Relaxed structures: GaAlN2

A uniaxial stress strained GaAlN2 along [100]. Positive strain is tensile. Indices refer to the conventional cell of the ordered crystal (Cm). On the hexagonal axes of the simpler crystal in which Al and Ga aren't told apart, [100] is of the type <10-12>. The atoms and the rest of the lattice relaxed, so that the only stress is the imposed one.

GaAlN2 (Cm), +0.75% uniaxial strain along [100], relaxed in r2SCAN:
{"group": "Cm", "cell": {"a": 11.545, "b": 3.14, "c": 5.445, "beta": 117.63}, "sites": [["Al", "2a", 0.0002, 0.5, 0.1664], ["Al", "2a", 0.2524, 0.5, 0.0852], ["Ga", "2a", 0.0016, 0, 0.6699], ["Ga", "2a", 0.2494, 0, 0.5834], ["N", "2a", 0.0581, 0, 0.3844], ["N", "2a", 0.066, 0.5, 0.9062], ["N", "2a", 0.3111, 0.5, 0.4715], ["N", "2a", 0.3132, 0, 0.9851]]}

GaAlN2 (Cm), +0.75% uniaxial strain along [100], relaxed in PBEsol:
{"group": "Cm", "cell": {"a": 11.556, "b": 3.144, "c": 5.448, "beta": 117.63}, "sites": [["Al", "2a", 0.0003, 0.5, 0.1664], ["Al", "2a", 0.2524, 0.5, 0.085], ["Ga", "2a", 0.0015, 0, 0.6699], ["Ga", "2a", 0.2493, 0, 0.5834], ["N", "2a", 0.0582, 0, 0.385], ["N", "2a", 0.0659, 0.5, 0.9057], ["N", "2a", 0.3111, 0.5, 0.472], ["N", "2a", 0.3132, 0, 0.9847]]}

GaAlN2 (Cm), +1.5% uniaxial strain along [100], relaxed in r2SCAN:
{"group": "Cm", "cell": {"a": 11.545, "b": 3.136, "c": 5.448, "beta": 117.13}, "sites": [["Al", "2a", 0.0001, 0.5, 0.1665], ["Al", "2a", 0.2522, 0.5, 0.0853], ["Ga", "2a", 0.0013, 0, 0.6699], ["Ga", "2a", 0.2491, 0, 0.5836], ["N", "2a", 0.0583, 0, 0.3845], ["N", "2a", 0.0662, 0.5, 0.9062], ["N", "2a", 0.3113, 0.5, 0.4713], ["N", "2a", 0.3134, 0, 0.9849]]}

GaAlN2 (Cm), +1.5% uniaxial strain along [100], relaxed in PBEsol:
{"group": "Cm", "cell": {"a": 11.555, "b": 3.14, "c": 5.451, "beta": 117.13}, "sites": [["Al", "2a", 0.0001, 0.5, 0.1665], ["Al", "2a", 0.2522, 0.5, 0.0851], ["Ga", "2a", 0.0012, 0, 0.6699], ["Ga", "2a", 0.2491, 0, 0.5836], ["N", "2a", 0.0585, 0, 0.3851], ["N", "2a", 0.0661, 0.5, 0.9056], ["N", "2a", 0.3113, 0.5, 0.4717], ["N", "2a", 0.3134, 0, 0.9844]]}

GaAlN2 (Cm), +2.25% uniaxial strain along [100], relaxed in r2SCAN:
{"group": "Cm", "cell": {"a": 11.546, "b": 3.133, "c": 5.451, "beta": 116.62}, "sites": [["Al", "2a", 0.2521, 0.5, 0.0854], ["Al", "2a", 0.5, 0, 0.1666], ["Ga", "2a", 0.001, 0, 0.6699], ["Ga", "2a", 0.2489, 0, 0.5838], ["N", "2a", 0.0585, 0, 0.3846], ["N", "2a", 0.0664, 0.5, 0.906], ["N", "2a", 0.3114, 0.5, 0.471], ["N", "2a", 0.3137, 0, 0.9847]]}

GaAlN2 (Cm), +2.25% uniaxial strain along [100], relaxed in PBEsol:
{"group": "Cm", "cell": {"a": 11.554, "b": 3.136, "c": 5.453, "beta": 116.62}, "sites": [["Al", "2a", 0.2521, 0.5, 0.0852], ["Al", "2a", 0.5, 0, 0.1667], ["Ga", "2a", 0.0009, 0, 0.67], ["Ga", "2a", 0.2489, 0, 0.5839], ["N", "2a", 0.0587, 0, 0.3852], ["N", "2a", 0.0663, 0.5, 0.9054], ["N", "2a", 0.3115, 0.5, 0.4714], ["N", "2a", 0.3137, 0, 0.9842]]}

GaAlN2 (Cm), +2.25% uniaxial strain along [100], other dimensions held, relaxed in r2SCAN:
{"group": "Cm", "cell": {"a": 11.625, "b": 3.145, "c": 5.469, "beta": 117.0}, "sites": [["Al", "2a", 0.252, 0.5, 0.0851], ["Al", "2a", 0.5, 0, 0.1664], ["Ga", "2a", 0.0011, 0, 0.6696], ["Ga", "2a", 0.249, 0, 0.5835], ["N", "2a", 0.0585, 0, 0.3848], ["N", "2a", 0.0663, 0.5, 0.9063], ["N", "2a", 0.3114, 0.5, 0.4713], ["N", "2a", 0.3136, 0, 0.985]]}

GaAlN2 (Cm), +2.25% uniaxial strain along [100], other dimensions held, relaxed in PBEsol:
{"group": "Cm", "cell": {"a": 11.637, "b": 3.148, "c": 5.472, "beta": 117.01}, "sites": [["Al", "2a", 0.252, 0.5, 0.0849], ["Al", "2a", 0.5, 0, 0.1664], ["Ga", "2a", 0.001, 0, 0.6696], ["Ga", "2a", 0.249, 0, 0.5835], ["N", "2a", 0.0587, 0, 0.3855], ["N", "2a", 0.0662, 0.5, 0.9058], ["N", "2a", 0.3115, 0.5, 0.4717], ["N", "2a", 0.3136, 0, 0.9845]]}
